Tetragonal BaMn2Al2O6 from first principles

The starting structure is that of SrCu2B2O6 (I-42m), with Cu replaced by Mn, B replaced by Al, and Sr replaced by Ba.

Method
VASP relaxed the atoms and the lattice in PBE+U, with PBE PAW potentials (O, Al, Mn_pv, Ba_sv_GW), a 520 eV cutoff, Gaussian smearing of 0.05 eV, U = 3.9 eV on Mn d and 4×4×4 k-points along the computed cell's own vectors. r2SCAN was run once at that geometry, with no U, from the same starting spins. The spins are collinear and spin–orbit coupling is left out, so no moment has an orbital part. An atom's moment is the part within a sphere round it, so the atoms' moments needn't add up to the cell's. In a test, such moments on V to Ni lay typically 0.2 to 0.4 μB from measured ordered moments. In a test, a search of spin orders like the one below ended with antiparallel spins for three in four known antiferromagnets, and with parallel ones for seven in eight ferromagnets.

Computing times, on virtual CPUs of a shared Intel Xeon server
Method | k-points | Work | Runs | Total CPU time
PBE+U (VASP) | 4×4×4 | 1 cell of 22 atoms, relaxed | 6 | 3.7 h
r2SCAN (VASP) | 4×4×4 | 1 cell of 22 atoms, fixed geometry | 1 | 78 min
A total includes any relaxation, mostly from another method's geometry, and further runs for band edges, spin states, other properties or references, whose cells and meshes can differ.

The PBE+U formation energy is against the pure elements, each relaxed by the same method but with no U on Mn. It includes the fitted corrections of Wang et al. (2021) that the Materials Project uses: −0.687 eV for each O and −1.668 eV for each Mn. In a test on known compounds, such values lay typically 0.05 eV per atom from measured enthalpies, and over 0.18 in one case of ten. It doesn't show whether the crystal is stable against other compounds.

Structure
The crystal is tetragonal (I-42m). Its 22-atom cell in JSON:
{"lattice_angstrom": [[-5.09, 5.09, 3.6569], [5.09, -5.09, 3.6569], [5.09, 5.09, -3.6569]], "species": ["O", "O", "O", "O", "O", "O", "O", "O", "O", "O", "O", "O", "Al", "Al", "Al", "Al", "Mn", "Mn", "Mn", "Mn", "Ba", "Ba"], "fractional": [[0.9723, 0.1646, 0.5504], [0.5781, 0.0277, 0.1923], [0.3859, 0.8354, 0.8077], [0.1646, 0.9723, 0.5504], [0.0277, 0.5781, 0.1923], [0.4219, 0.6141, 0.4496], [0.5567, 0.5567, 0.8032], [0.2465, 0.4433, 0.0], [0.4433, 0.2465, 0.0], [0.7535, 0.7535, 0.1968], [0.6141, 0.4219, 0.4496], [0.8354, 0.3859, 0.8077], [0.0474, 0.4655, 0.0], [0.9526, 0.9526, 0.4181], [0.4655, 0.0474, 0.0], [0.5345, 0.5345, 0.5819], [0.2399, 0.2399, 0.7742], [0.5343, 0.7601, 0.0], [0.7601, 0.5343, 0.0], [0.4657, 0.4657, 0.2258], [0.5, 0.0, 0.5], [0.0, 0.5, 0.5]]}

Spin moments in μB, in the same order of atoms:
PBE+U: 0.02 −0.02 −0.02 0.02 −0.02 0.02 0.00 0.00 0.00 0.00 0.02 −0.02 0.00 0.00 0.00 0.00 4.59 −4.59 −4.59 4.59 0.00 0.00
r2SCAN: 0.04 −0.04 −0.04 0.04 −0.04 0.04 −0.01 0.01 0.01 −0.01 0.04 −0.04 0.00 0.00 0.00 0.00 4.49 −4.49 −4.49 4.49 0.00 0.00

Results
Net spin moment of the 22-atom cell: PBE+U gives 0.00 μB, r2SCAN gives 0.00 μB
Formation energy: PBE+U gives −2.572 eV/atom
Volume: PBE+U gives 17.23 Å³ per atom

In PBE+U the state given has antiparallel spins that cancel, and a gap at the computed k-points. Its spins started with sizes of 5 μB on Mn. The crystal was first relaxed from a start with parallel spins, and two other patterns of signs were then tried at that geometry. The lower lay 21 meV per atom of Mn below the first state, so it was relaxed in its turn and is the one given. The first had parallel spins, with a net moment of 20.00 μB for this cell. An order that wasn't tried may lie lower. The relaxation kept the symmetry of the atoms and their starting spins. Any distortions of under 0.02 Å were then averaged out.